Computed properties of Sn3Te4 (R-3m)

This crystal was modelled from Pt3Te4 (R-3m) by replacing Pt by Sn.

Method
We optimised the atoms and lattice with plane-wave r2SCAN+rVV10 in our DFT code, keeping the symmetry. For comparison we relaxed it with rVV10 (our DFT code).

Computing times, on virtual CPUs of a shared Intel Xeon server
Method | k-points | One run
r2SCAN+rVV10 (our DFT code) | 11×11×11 | 2.5 min on 8 CPUs
r2SCAN+rVV10 (VASP) | 11×11×11 | not given
rVV10 (our DFT code) | 11×11×11 | 3.2 min on 4 CPUs
r2SCAN (our DFT code) | 11×11×11 | 70 s on 4 CPUs
HSE06 (our DFT code) | 9×9×9 | 14 min on 16 CPUs
HSE12s (our DFT code) | 9×9×9 | 20 min on 16 CPUs
One run is the wall time to compute the 7-atom cell from scratch, at fixed geometry with those k-points, plus any analysis of its bands, orbitals and charges, which differs between methods.

The density of states is a broadened average over interpolated bands, and can be 20% or more from the value at the Fermi level itself.

Structure
The crystal is trigonal (R-3m). Its primitive cell in POSCAR format:
Sn3Te4
1.0
-4.1966 0 0
2.0983 -3.6344 0
2.0983 1.2115 15.0949
Te Sn
4 3
Direct
0.12 0.06 0.1799
0.88 0.94 0.8201
0.4095 0.2048 0.6143
0.5905 0.7952 0.3857
0.7153 0.3577 0.073
0 0.5 0.5
0.2847 0.6423 0.927

Properties
Method | Formation energy (eV/atom) | Volume per atom (Å³) | Density of states at E_F (states/eV per atom)
r2SCAN+rVV10 | −0.220 | 32.89 | 0.19
rVV10 | −0.182 | 34.15 | 0.34

It has no band gap in r2SCAN+rVV10, and the states at the Fermi level are mainly Te p and Sn s. It has none in HSE06 or HSE12s either.